Relaxed structures: Nb6Mo5Al

Films of Nb6Mo5Al with (001) faces were cut to different thicknesses. Each has the bulk's composition, and bare surfaces. Indices refer to the conventional cell of the ordered crystal (Immm). On the cubic axes of the simpler crystal in which Al and Mo aren't told apart, (001) is of the type {110}. The in-plane lattice was held at the bulk's, and all atoms relaxed.

The (001) surface of Nb6Mo5Al (Immm), 6.8 Å film, relaxed in r2SCAN:
12
Lattice="4.5324 0 0 0 6.4764 0 0 0 17.5784" pbc="T T F"
Nb 0 1.682 6.521
Mo 2.266 3.238 6.549
Nb 0 4.794 6.521
Mo 2.266 0 6.703
Al 0 0 8.789
Nb 2.266 1.644 8.789
Mo 0 3.238 8.789
Nb 2.266 4.832 8.789
Mo 2.266 0 10.875
Mo 2.266 3.238 11.029
Nb 0 1.682 11.058
Nb 0 4.794 11.058

The (001) surface of Nb6Mo5Al (Immm), 6.8 Å film, relaxed in PBEsol:
12
Lattice="4.5001 0 0 0 6.4301 0 0 0 17.5784" pbc="T T F"
Nb 0 1.67 6.534
Nb 0 4.76 6.534
Mo 2.25 3.215 6.574
Mo 2.25 0 6.721
Al 0 0 8.789
Nb 2.25 1.636 8.789
Mo 0 3.215 8.789
Nb 2.25 4.794 8.789
Mo 2.25 0 10.858
Nb 0 1.67 11.044
Mo 2.25 3.215 11.004
Nb 0 4.76 11.044

The (001) surface of Nb6Mo5Al (Immm), 13.6 Å film, relaxed in r2SCAN:
24
Lattice="4.5324 0 0 0 6.4764 0 0 0 24.357" pbc="T T F"
Nb 0 1.687 6.498
Mo 2.266 3.238 6.509
Nb 0 4.789 6.498
Mo 2.266 0 6.707
Al 0 0 8.743
Nb 2.266 1.662 8.741
Mo 0 3.238 8.736
Nb 2.266 4.814 8.741
Mo 2.266 0 10.951
Nb 0 1.633 11.066
Mo 2.266 3.238 11.059
Nb 0 4.843 11.066
Mo 0 0 13.298
Nb 2.266 1.605 13.291
Nb 2.266 4.871 13.291
Mo 0 3.238 13.405
Mo 2.266 0 15.621
Nb 0 1.576 15.616
Al 2.266 3.238 15.614
Nb 0 4.9 15.616
Mo 0 3.238 17.65
Mo 0 0 17.848
Nb 2.266 1.551 17.859
Nb 2.266 4.926 17.859

The (001) surface of Nb6Mo5Al (Immm), 13.6 Å film, relaxed in PBEsol:
24
Lattice="4.5001 0 0 0 6.4301 0 0 0 24.357" pbc="T T F"
Nb 0 1.678 6.544
Nb 0 4.752 6.544
Mo 2.25 3.215 6.564
Mo 2.25 0 6.757
Al 0 0 8.77
Nb 2.25 1.651 8.776
Mo 0 3.215 8.769
Nb 2.25 4.779 8.776
Mo 2.25 0 10.969
Nb 0 1.623 11.076
Mo 2.25 3.215 11.067
Nb 0 4.807 11.076
Mo 0 0 13.29
Nb 2.25 1.592 13.281
Nb 2.25 4.838 13.281
Mo 0 3.215 13.388
Mo 2.25 0 15.588
Nb 0 1.564 15.581
Al 2.25 3.215 15.587
Nb 0 4.866 15.581
Mo 0 3.215 17.6
Mo 0 0 17.793
Nb 2.25 1.537 17.813
Nb 2.25 4.893 17.813

The (001) surface of Nb6Mo5Al (Immm), 20.3 Å film, relaxed in r2SCAN:
36
Lattice="4.5324 0 0 0 6.4764 0 0 0 31.1356" pbc="T T F"
Nb 0 1.686 6.466
Mo 2.266 3.238 6.473
Nb 0 4.79 6.466
Mo 2.266 0 6.664
Al 0 0 8.714
Nb 2.266 1.662 8.713
Mo 0 3.238 8.704
Nb 2.266 4.814 8.713
Mo 2.266 0 10.918
Nb 0 1.638 11.034
Mo 2.266 3.238 11.023
Nb 0 4.839 11.034
Mo 0 0 13.251
Nb 2.266 1.6 13.259
Nb 2.266 4.877 13.259
Mo 0 3.238 13.382
Mo 2.266 0 15.568
Nb 0 1.56 15.568
Al 2.266 3.238 15.568
Nb 0 4.917 15.568
Mo 0 3.238 17.753
Mo 0 0 17.885
Nb 2.266 1.6 17.877
Nb 2.266 4.877 17.877
Nb 0 1.638 20.102
Mo 2.266 3.238 20.113
Nb 0 4.839 20.102
Mo 2.266 0 20.218
Al 0 0 22.422
Nb 2.266 1.662 22.423
Mo 0 3.238 22.431
Nb 2.266 4.814 22.423
Mo 2.266 0 24.471
Nb 0 1.686 24.669
Mo 2.266 3.238 24.662
Nb 0 4.79 24.669

The (001) surface of Nb6Mo5Al (Immm), 20.3 Å film, relaxed in PBEsol:
36
Lattice="4.5001 0 0 0 6.4301 0 0 0 31.1356" pbc="T T F"
Nb 0 1.677 6.544
Nb 0 4.753 6.544
Mo 2.25 3.215 6.558
Mo 2.25 0 6.745
Al 0 0 8.773
Nb 2.25 1.651 8.779
Mo 0 3.215 8.767
Nb 2.25 4.779 8.779
Mo 2.25 0 10.971
Nb 0 1.628 11.075
Mo 2.25 3.215 11.063
Nb 0 4.802 11.075
Mo 0 0 13.275
Nb 2.25 1.588 13.28
Nb 2.25 4.843 13.28
Mo 0 3.215 13.397
Mo 2.25 0 15.568
Nb 0 1.549 15.568
Al 2.25 3.215 15.568
Nb 0 4.881 15.568
Mo 0 3.215 17.738
Mo 0 0 17.861
Nb 2.25 1.588 17.856
Nb 2.25 4.843 17.856
Nb 0 1.628 20.06
Mo 2.25 3.215 20.073
Nb 0 4.802 20.06
Mo 2.25 0 20.165
Al 0 0 22.363
Nb 2.25 1.651 22.357
Mo 0 3.215 22.369
Nb 2.25 4.779 22.357
Mo 2.25 0 24.39
Nb 0 1.677 24.592
Mo 2.25 3.215 24.578
Nb 0 4.753 24.592
